Relaxed structures: Mg6Cd15SbTe20

A second Sb atom was put on Te sites at different distances from the first, in Sb-doped Mg2Cd5Te7. All runs used one cell of 42 atoms, in which the atoms and the lattice relaxed.

Mg6Cd15SbTe20 (Cm), spin-polarized, relaxed in r2SCAN:
{"group": "Cm", "cell": {"a": 7.987, "b": 13.836, "c": 26.57, "beta": 95.71}, "sites": [["Cd", "2a", 0.0393, 0, 0.1428], ["Cd", "2a", 0.1904, 0, 0.5706], ["Cd", "2a", 0.2625, 0.5, 0.2851], ["Cd", "2a", 0.3347, 0, 0.9982], ["Cd", "2a", 0.405, 0.5, 0.7145], ["Cd", "4b", 0.0521, 0.3376, 0.1427], ["Cd", "4b", 0.1904, 0.3334, 0.5706], ["Cd", "4b", 0.2625, 0.1667, 0.2865], ["Cd", "4b", 0.3309, 0.3345, 0.9982], ["Cd", "4b", 0.4047, 0.1668, 0.7145], ["Mg", "2a", 0.1187, 0.5, 0.8571], ["Mg", "2a", 0.4764, 0, 0.4297], ["Mg", "4b", 0.1189, 0.1667, 0.8574], ["Mg", "4b", 0.4774, 0.333, 0.4298], ["Sb", "2a", 0.2266, 0.5, 0.1806], ["Te", "2a", 0.0128, 0, 0.035], ["Te", "2a", 0.0836, 0.5, 0.7512], ["Te", "2a", 0.1543, 0, 0.4632], ["Te", "2a", 0.2967, 0, 0.8907], ["Te", "2a", 0.3693, 0.5, 0.6074], ["Te", "2a", 0.4413, 0, 0.3239], ["Te", "4b", 0.0101, 0.3323, 0.035], ["Te", "4b", 0.0837, 0.1667, 0.7515], ["Te", "4b", 0.155, 0.3336, 0.4632], ["Te", "4b", 0.2261, 0.1666, 0.1787], ["Te", "4b", 0.2964, 0.3335, 0.8906], ["Te", "4b", 0.3691, 0.1667, 0.6073], ["Te", "4b", 0.4419, 0.3331, 0.324]]}

Mg6Cd15SbTe20 (Cm), spin-polarized, relaxed in PBEsol:
{"group": "Cm", "cell": {"a": 7.926, "b": 13.728, "c": 26.28, "beta": 95.7}, "sites": [["Cd", "2a", 0.0402, 0, 0.1435], ["Cd", "2a", 0.1904, 0, 0.5709], ["Cd", "2a", 0.2624, 0.5, 0.2847], ["Cd", "2a", 0.335, 0, 0.9992], ["Cd", "2a", 0.405, 0.5, 0.7145], ["Cd", "4b", 0.0519, 0.3374, 0.1433], ["Cd", "4b", 0.1904, 0.3334, 0.5709], ["Cd", "4b", 0.2622, 0.1667, 0.2857], ["Cd", "4b", 0.3314, 0.3345, 0.9991], ["Cd", "4b", 0.4047, 0.1668, 0.7144], ["Mg", "2a", 0.1189, 0.5, 0.8574], ["Mg", "2a", 0.4761, 0, 0.4292], ["Mg", "4b", 0.1191, "1/6", 0.8577], ["Mg", "4b", 0.4772, 0.3329, 0.4293], ["Sb", "2a", 0.2263, 0.5, 0.1798], ["Te", "2a", 0.0131, 0, 0.0355], ["Te", "2a", 0.0834, 0.5, 0.7507], ["Te", "2a", 0.1543, 0, 0.4634], ["Te", "2a", 0.2971, 0, 0.8915], ["Te", "2a", 0.3691, 0.5, 0.6073], ["Te", "2a", 0.4408, 0, 0.3227], ["Te", "4b", 0.0103, 0.3323, 0.0354], ["Te", "4b", 0.0835, 0.1667, 0.7509], ["Te", "4b", 0.1551, 0.3337, 0.4635], ["Te", "4b", 0.2259, 0.1667, 0.1781], ["Te", "4b", 0.2967, 0.3335, 0.8914], ["Te", "4b", 0.369, 0.1667, 0.6072], ["Te", "4b", 0.4414, 0.3331, 0.3229]]}

Mg6Cd15Sb2Te19 (Cm), close pair, relaxed in r2SCAN:
{"group": "Cm", "cell": {"a": 8.029, "b": 13.942, "c": 25.902, "beta": 93.19}, "sites": [["Cd", "2a", 0.1776, 0.5, 0.8401], ["Cd", "2a", 0.2536, 0.5, 0.2852], ["Cd", "2a", 0.3299, 0.5, 0.7039], ["Cd", "2a", 0.3835, 0, 0.996], ["Cd", "2a", 0.4414, 0, 0.4349], ["Cd", "4b", 0.167, 0.1583, 0.8553], ["Cd", "4b", 0.2563, 0.166, 0.2854], ["Cd", "4b", 0.368, 0.3357, 0.9975], ["Cd", "4b", 0.3758, 0.1676, 0.7199], ["Cd", "4b", 0.4503, 0.3364, 0.43], ["Mg", "2a", 0.0654, 0, 0.1399], ["Mg", "2a", 0.1274, 0, 0.5846], ["Mg", "4b", 0.0629, 0.333, 0.1404], ["Mg", "4b", 0.1401, 0.332, 0.5696], ["Sb", "2a", 0.0212, 0, 0.8039], ["Sb", "2a", 0.1893, 0, 0.7027], ["Te", "2a", 0.082, 0, 0.2489], ["Te", "2a", 0.2056, 0.5, 0.954], ["Te", "2a", 0.2678, 0.5, 0.3953], ["Te", "2a", 0.3944, 0, 0.1068], ["Te", "2a", 0.4551, 0, 0.546], ["Te", "4b", 0.0829, 0.3327, 0.2489], ["Te", "4b", 0.1907, 0.3256, 0.6759], ["Te", "4b", 0.1982, 0.1653, 0.9643], ["Te", "4b", 0.2781, 0.1673, 0.3953], ["Te", "4b", 0.3902, 0.334, 0.1077], ["Te", "4b", 0.4702, 0.3368, 0.54], ["Te", "4b", 0.4972, 0.1714, 0.8238]]}

Mg6Cd15Sb2Te19 (Cm), close pair, relaxed in PBEsol:
{"group": "Cm", "cell": {"a": 7.957, "b": 13.83, "c": 25.635, "beta": 93.14}, "sites": [["Cd", "2a", 0.2252, 0, 0.5648], ["Cd", "2a", 0.2838, 0, 0.0048], ["Cd", "2a", 0.3331, 0.5, 0.2957], ["Cd", "2a", 0.4133, 0.5, 0.7146], ["Cd", "2a", 0.4871, 0.5, 0.1612], ["Cd", "4b", 0.2157, 0.3366, 0.5702], ["Cd", "4b", 0.2887, 0.1688, 0.2803], ["Cd", "4b", 0.3006, 0.3362, 0.0032], ["Cd", "4b", 0.4102, 0.1659, 0.7143], ["Cd", "4b", 0.4991, 0.1594, 0.1446], ["Mg", "2a", 0.0431, 0.5, 0.4129], ["Mg", "2a", 0.1018, 0.5, 0.8601], ["Mg", "4b", 0.0284, 0.1677, 0.431], ["Mg", "4b", 0.1051, 0.1671, 0.8597], ["Sb", "2a", 0.1435, 0.5, 0.1951], ["Sb", "2a", 0.4733, 0, 0.2962], ["Te", "2a", 0.0846, 0.5, 0.7505], ["Te", "2a", 0.2158, 0, 0.4538], ["Te", "2a", 0.273, 0, 0.8941], ["Te", "2a", 0.399, 0.5, 0.6045], ["Te", "2a", 0.4623, 0.5, 0.0471], ["Te", "4b", 0.0834, 0.1675, 0.7506], ["Te", "4b", 0.169, 0.1712, 0.1762], ["Te", "4b", 0.1972, 0.3374, 0.4603], ["Te", "4b", 0.2777, 0.3342, 0.893], ["Te", "4b", 0.3875, 0.1674, 0.6044], ["Te", "4b", 0.4694, 0.1654, 0.0357], ["Te", "4b", 0.4736, 0.3257, 0.3239]]}

Mg6Cd15Sb2Te19 (P1), far pair, relaxed in r2SCAN:
42
Lattice="-0.0041 -8.0131 0.0298 -6.9279 4.003 -0.0079 2.3361 -1.2361 -26.2784" pbc="T T T"
Te 0.028 -7.879 -25.323
Te -2.288 -3.891 -25.325
Te -4.58 0.111 -25.344
Cd -2.214 -3.859 -22.464
Cd 0.041 0.038 -22.496
Cd -4.628 0.135 -22.484
Te -2.271 -6.56 -21.574
Te -4.585 -2.56 -21.576
Sb 0.049 -2.554 -21.54
Cd 0.03 -2.593 -18.755
Cd -2.28 -6.575 -18.735
Cd -4.586 -2.583 -18.732
Te 0.029 -5.253 -17.756
Te -4.588 -5.249 -17.754
Te -2.279 -1.228 -17.799
Mg -2.304 -1.292 -14.977
Mg -4.611 2.702 -14.951
Mg -0.004 -5.31 -14.929
Sb -2.306 -3.939 -14.192
Te -4.623 0.038 -14.103
Te 0.007 0.04 -14.104
Cd -2.331 -4.035 -11.421
Cd -4.624 -0.002 -11.271
Cd -0.008 -0.001 -11.273
Te -4.61 -2.68 -10.321
Te -0.032 -2.683 -10.336
Te -2.317 1.35 -10.322
Cd -4.617 -2.672 -7.496
Cd -0.007 -2.672 -7.509
Cd -2.31 1.341 -7.5
Te 0.001 -5.333 -6.517
Te -2.31 -1.33 -6.529
Te -4.626 2.676 -6.545
Mg 0.001 -5.332 -3.715
Mg -2.307 -1.326 -3.73
Mg -4.619 2.679 -3.743
Te -2.311 -3.993 -2.855
Te -4.617 0.012 -2.863
Te -0.002 -7.998 -2.835
Cd -0.01 -8.003 0.012
Cd -2.308 -3.974 -0.008
Cd -4.601 0.007 -0.016

Mg6Cd15Sb2Te19 (P1), far pair, relaxed in PBEsol:
42
Lattice="-0.0019 -7.9408 0.0416 -6.8681 3.9688 -0.0173 2.3028 -1.1863 -26.0541" pbc="T T T"
Te 0.019 -7.766 -25.094
Te -2.277 -3.815 -25.099
Te -4.552 0.151 -25.122
Cd -2.209 -3.798 -22.267
Cd 0.03 0.065 -22.312
Cd -4.591 0.159 -22.293
Te -2.257 -6.47 -21.397
Te -4.556 -2.508 -21.403
Sb 0.04 -2.5 -21.362
Cd -2.263 -6.488 -18.588
Cd 0.026 -2.557 -18.601
Cd -4.552 -2.535 -18.591
Te -2.263 -1.19 -17.68
Te -4.554 -5.177 -17.627
Te 0.026 -5.186 -17.612
Mg -2.297 -1.26 -14.873
Mg -4.578 2.698 -14.851
Mg -0.017 -5.251 -14.801
Sb -2.295 -3.881 -14.051
Te -0.004 0.05 -13.966
Te -4.592 0.057 -13.972
Cd -2.315 -3.974 -11.312
Cd -4.591 0.022 -11.168
Cd -0.016 0.02 -11.164
Te -4.575 -2.632 -10.23
Te -0.041 -2.637 -10.238
Te -2.305 1.365 -10.235
Cd -4.584 -2.627 -7.434
Cd -0.011 -2.629 -7.441
Cd -2.297 1.347 -7.441
Te -0.005 -5.267 -6.464
Te -2.295 -1.299 -6.483
Te -4.591 2.673 -6.506
Mg 0.003 -5.28 -3.673
Mg -2.286 -1.308 -3.695
Mg -4.579 2.66 -3.715
Te 0.001 -7.921 -2.777
Te -2.289 -3.95 -2.808
Te -4.577 0.018 -2.82
Cd -0.005 -7.932 0.04
Cd -2.285 -3.938 0.008
Cd -4.559 0.008 -0.003
